Fe3CoPd2 (P2/m)

The starting structure is that of FePd (P4/mmm), with 1/3 of the Pd replaced by Co in one ordered arrangement.

PBEsol: plane-wave DFT (VASP), gave the structure
PET-OMat-S: machine-learned potential, relaxed for itself
r2SCAN: meta-GGA DFT (VASP), at the PBEsol geometry
vdW-DF2: plane-wave DFT (VASP), at the PBEsol geometry

Computing times, on virtual CPUs of a shared AMD EPYC server
Method | k-points | One run
PBEsol (VASP) | 9×15×6 | not given
vdW-DF2 (VASP) | 9×15×6 | not given
r2SCAN (VASP) | 9×15×6 | not given
PET-OMat-S | n/a | under 1 s on 1 CPU
PBEsol+DMFT (w2dynamics) | 14×8×6 | 13 min on 16 CPUs
One run is the wall time to compute the 6-atom cell from scratch, at fixed geometry with those k-points, plus any analysis of its bands, orbitals and charges, which differs between methods. DMFT's k-points and times are for primitive cells, which can have fewer atoms, and one run covers its bands and all the iterations of its loop.

vdW-DF2 is the second nonlocal van der Waals functional, made for molecules. The density of states is a broadened average over interpolated bands, and can be 20% or more from the value at the Fermi level itself. Bulk Fe3CoPd2 was computed with parallel spins. At its relaxed geometry under PBEsol, one antiparallel start ends about 160 meV per magnetic atom higher, and no other order was tried.

The crystal is monoclinic (P2/m). Its primitive cell in POSCAR format:
Fe3CoPd2
1.0
4.366 0 -0.2178
0 2.6896 0
-0.4587 0 6.3991
Fe Co Pd
3 1 2
Direct
0 0 0
0.3014 0 0.7063
0.6986 0 0.2937
0.5 0.5 0
0.7879 0.5 0.6484
0.2121 0.5 0.3516

Property | Method and value
Formation energy (eV/atom) | PBEsol gives 0.004, PET-OMat-S gives −0.026
Spin moment per atom (μB) | PBEsol gives 1.77, r2SCAN gives 1.89, vdW-DF2 gives 1.73
Volume per atom (Å³) | PBEsol gives 12.48, PET-OMat-S gives 13.09
Bulk modulus (GPa) | PET-OMat-S gives 160
Density of states within 0.4 eV of E_F (states/eV per atom) | PBEsol gives 0.71, r2SCAN gives 0.51, vdW-DF2 gives 0.78

It has no band gap in PBEsol. Dynamical mean-field theory (PBEsol+DMFT in w2dynamics; U = 7.3 eV and J = 0.88 eV on Co d; U = 6.6 eV and J = 0.82 eV on Fe d; U = 5.1 eV and J = 0.7 eV on Pd d) describes the paramagnet at 600 K. Such results depend on U and J. The paramagnet is a bad metal, in which d electrons of Fe scatter too strongly to form quasiparticles, so it has no mass enhancement. It has unscreened d moments of up to 2.5 μB.

At 0 K, PET-OMat-S finds no imaginary vibration in a supercell of 48 atoms.